Relaxed structures: MgLaYAl

In MgLaYAl, every Mg atom was replaced by Zn, Ag or Cd. Each began in the structure of MgLaYAl, and the atoms and the lattice relaxed within its symmetry.

MgLaYAl (F-43m), relaxed in AM05 (VASP):
{"group": "F-43m", "cell": {"a": 7.476}, "sites": [["Al", "4d", 0.25, 0.25, 0.75], ["La", "4a", 0, 0, 0], ["Mg", "4c", 0.25, 0.25, 0.25], ["Y", "4b", 0, 0, 0.5]]}

MgLaYAl (F-43m), relaxed in LAK (VASP):
{"group": "F-43m", "cell": {"a": 7.634}, "sites": [["Al", "4d", 0.25, 0.25, 0.75], ["La", "4a", 0, 0, 0], ["Mg", "4c", 0.25, 0.25, 0.25], ["Y", "4b", 0, 0, 0.5]]}

MgLaYAl (F-43m), relaxed in HISS (our DFT code):
{"group": "F-43m", "cell": {"a": 7.565}, "sites": [["Al", "4d", 0.25, 0.25, 0.75], ["La", "4a", 0, 0, 0], ["Mg", "4c", 0.25, 0.25, 0.25], ["Y", "4b", 0, 0, 0.5]]}

ZnLaYAl (F-43m), relaxed in AM05 (VASP):
{"group": "F-43m", "cell": {"a": 7.303}, "sites": [["Al", "4d", 0.25, 0.25, 0.75], ["La", "4a", 0, 0, 0], ["Y", "4b", 0, 0, 0.5], ["Zn", "4c", 0.25, 0.25, 0.25]]}

ZnLaYAl (F-43m), relaxed in MS1 (VASP):
{"group": "F-43m", "cell": {"a": 7.393}, "sites": [["Al", "4d", 0.25, 0.25, 0.75], ["La", "4a", 0, 0, 0], ["Y", "4b", 0, 0, 0.5], ["Zn", "4c", 0.25, 0.25, 0.25]]}

ZnLaYAl (F-43m), relaxed in LAK (VASP):
{"group": "F-43m", "cell": {"a": 7.497}, "sites": [["Al", "4d", 0.25, 0.25, 0.75], ["La", "4a", 0, 0, 0], ["Y", "4b", 0, 0, 0.5], ["Zn", "4c", 0.25, 0.25, 0.25]]}

ZnLaYAl (F-43m), relaxed in HISS (our DFT code):
{"group": "F-43m", "cell": {"a": 7.419}, "sites": [["Al", "4d", 0.25, 0.25, 0.75], ["La", "4a", 0, 0, 0], ["Y", "4b", 0, 0, 0.5], ["Zn", "4c", 0.25, 0.25, 0.25]]}

ZnLaYAl (F-43m), relaxed in rev-vdW-DF2 (CP2K):
{"group": "F-43m", "cell": {"a": 7.401}, "sites": [["Al", "4d", 0.25, 0.25, 0.75], ["La", "4a", 0, 0, 0], ["Y", "4b", 0, 0, 0.5], ["Zn", "4c", 0.25, 0.25, 0.25]]}

AgLaYAl (F-43m), relaxed in AM05 (VASP):
{"group": "F-43m", "cell": {"a": 7.395}, "sites": [["Ag", "4c", 0.25, 0.25, 0.25], ["Al", "4d", 0.25, 0.25, 0.75], ["La", "4a", 0, 0, 0], ["Y", "4b", 0, 0, 0.5]]}

AgLaYAl (F-43m), relaxed in MS1 (VASP):
{"group": "F-43m", "cell": {"a": 7.486}, "sites": [["Ag", "4c", 0.25, 0.25, 0.25], ["Al", "4d", 0.25, 0.25, 0.75], ["La", "4a", 0, 0, 0], ["Y", "4b", 0, 0, 0.5]]}

AgLaYAl (F-43m), relaxed in LAK (VASP):
{"group": "F-43m", "cell": {"a": 7.611}, "sites": [["Ag", "4c", 0.25, 0.25, 0.25], ["Al", "4d", 0.25, 0.25, 0.75], ["La", "4a", 0, 0, 0], ["Y", "4b", 0, 0, 0.5]]}

AgLaYAl (F-43m), relaxed in HISS (our DFT code):
{"group": "F-43m", "cell": {"a": 7.523}, "sites": [["Ag", "4c", 0.25, 0.25, 0.25], ["Al", "4d", 0.25, 0.25, 0.75], ["La", "4a", 0, 0, 0], ["Y", "4b", 0, 0, 0.5]]}

AgLaYAl (F-43m), relaxed in HSE06 (our DFT code):
{"group": "F-43m", "cell": {"a": 7.515}, "sites": [["Ag", "4c", 0.25, 0.25, 0.25], ["Al", "4d", 0.25, 0.25, 0.75], ["La", "4a", 0, 0, 0], ["Y", "4b", 0, 0, 0.5]]}

AgLaYAl (F-43m), relaxed in rev-vdW-DF2 (CP2K):
{"group": "F-43m", "cell": {"a": 7.48}, "sites": [["Ag", "4c", 0.25, 0.25, 0.25], ["Al", "4d", 0.25, 0.25, 0.75], ["La", "4a", 0, 0, 0], ["Y", "4b", 0, 0, 0.5]]}

CdLaYAl (F-43m), relaxed in PBEsol (our DFT code):
{"group": "F-43m", "cell": {"a": 7.466}, "sites": [["Al", "4d", 0.25, 0.25, 0.75], ["Cd", "4c", 0.25, 0.25, 0.25], ["La", "4a", 0, 0, 0], ["Y", "4b", 0, 0, 0.5]]}

CdLaYAl (F-43m), relaxed in AM05 (VASP):
{"group": "F-43m", "cell": {"a": 7.472}, "sites": [["Al", "4d", 0.25, 0.25, 0.75], ["Cd", "4c", 0.25, 0.25, 0.25], ["La", "4a", 0, 0, 0], ["Y", "4b", 0, 0, 0.5]]}

CdLaYAl (F-43m), relaxed in MS1 (VASP):
{"group": "F-43m", "cell": {"a": 7.557}, "sites": [["Al", "4d", 0.25, 0.25, 0.75], ["Cd", "4c", 0.25, 0.25, 0.25], ["La", "4a", 0, 0, 0], ["Y", "4b", 0, 0, 0.5]]}

CdLaYAl (F-43m), relaxed in LAK (VASP):
{"group": "F-43m", "cell": {"a": 7.674}, "sites": [["Al", "4d", 0.25, 0.25, 0.75], ["Cd", "4c", 0.25, 0.25, 0.25], ["La", "4a", 0, 0, 0], ["Y", "4b", 0, 0, 0.5]]}

CdLaYAl (F-43m), relaxed in HISS (our DFT code):
{"group": "F-43m", "cell": {"a": 7.576}, "sites": [["Al", "4d", 0.25, 0.25, 0.75], ["Cd", "4c", 0.25, 0.25, 0.25], ["La", "4a", 0, 0, 0], ["Y", "4b", 0, 0, 0.5]]}

CdLaYAl (F-43m), relaxed in HSE06 (our DFT code):
{"group": "F-43m", "cell": {"a": 7.573}, "sites": [["Al", "4d", 0.25, 0.25, 0.75], ["Cd", "4c", 0.25, 0.25, 0.25], ["La", "4a", 0, 0, 0], ["Y", "4b", 0, 0, 0.5]]}

CdLaYAl (F-43m), relaxed in rev-vdW-DF2 (CP2K):
{"group": "F-43m", "cell": {"a": 7.562}, "sites": [["Al", "4d", 0.25, 0.25, 0.75], ["Cd", "4c", 0.25, 0.25, 0.25], ["La", "4a", 0, 0, 0], ["Y", "4b", 0, 0, 0.5]]}

AgLaYAl (F-43m), held on the lattice of MgLaYAl, relaxed in r2SCAN (our DFT code):
{"group": "F-43m", "cell": {"a": 7.568}, "sites": [["Ag", "4c", 0.25, 0.25, 0.25], ["Al", "4d", 0.25, 0.25, 0.75], ["La", "4a", 0, 0, 0], ["Y", "4b", 0, 0, 0.5]]}

AgLaYAl (F-43m), held on the lattice of MgLaYAl, relaxed in PBEsol (our DFT code):
{"group": "F-43m", "cell": {"a": 7.466}, "sites": [["Ag", "4c", 0.25, 0.25, 0.25], ["Al", "4d", 0.25, 0.25, 0.75], ["La", "4a", 0, 0, 0], ["Y", "4b", 0, 0, 0.5]]}

AgLaYAl (F-43m), held on the lattice of MgLaYAl, relaxed in AM05 (VASP):
{"group": "F-43m", "cell": {"a": 7.476}, "sites": [["Ag", "4c", 0.25, 0.25, 0.25], ["Al", "4d", 0.25, 0.25, 0.75], ["La", "4a", 0, 0, 0], ["Y", "4b", 0, 0, 0.5]]}

AgLaYAl (F-43m), held on the lattice of MgLaYAl, relaxed in MS1 (VASP):
{"group": "F-43m", "cell": {"a": 7.544}, "sites": [["Ag", "4c", 0.25, 0.25, 0.25], ["Al", "4d", 0.25, 0.25, 0.75], ["La", "4a", 0, 0, 0], ["Y", "4b", 0, 0, 0.5]]}

AgLaYAl (F-43m), held on the lattice of MgLaYAl, relaxed in LAK (VASP):
{"group": "F-43m", "cell": {"a": 7.634}, "sites": [["Ag", "4c", 0.25, 0.25, 0.25], ["Al", "4d", 0.25, 0.25, 0.75], ["La", "4a", 0, 0, 0], ["Y", "4b", 0, 0, 0.5]]}

AgLaYAl (F-43m), held on the lattice of MgLaYAl, relaxed in HISS (our DFT code):
{"group": "F-43m", "cell": {"a": 7.565}, "sites": [["Ag", "4c", 0.25, 0.25, 0.25], ["Al", "4d", 0.25, 0.25, 0.75], ["La", "4a", 0, 0, 0], ["Y", "4b", 0, 0, 0.5]]}

AgLaYAl (F-43m), held on the lattice of MgLaYAl, relaxed in HSE06 (our DFT code):
{"group": "F-43m", "cell": {"a": 7.557}, "sites": [["Ag", "4c", 0.25, 0.25, 0.25], ["Al", "4d", 0.25, 0.25, 0.75], ["La", "4a", 0, 0, 0], ["Y", "4b", 0, 0, 0.5]]}

AgLaYAl (F-43m), held on the lattice of MgLaYAl, relaxed in rev-vdW-DF2 (CP2K):
{"group": "F-43m", "cell": {"a": 7.576}, "sites": [["Ag", "4c", 0.25, 0.25, 0.25], ["Al", "4d", 0.25, 0.25, 0.75], ["La", "4a", 0, 0, 0], ["Y", "4b", 0, 0, 0.5]]}
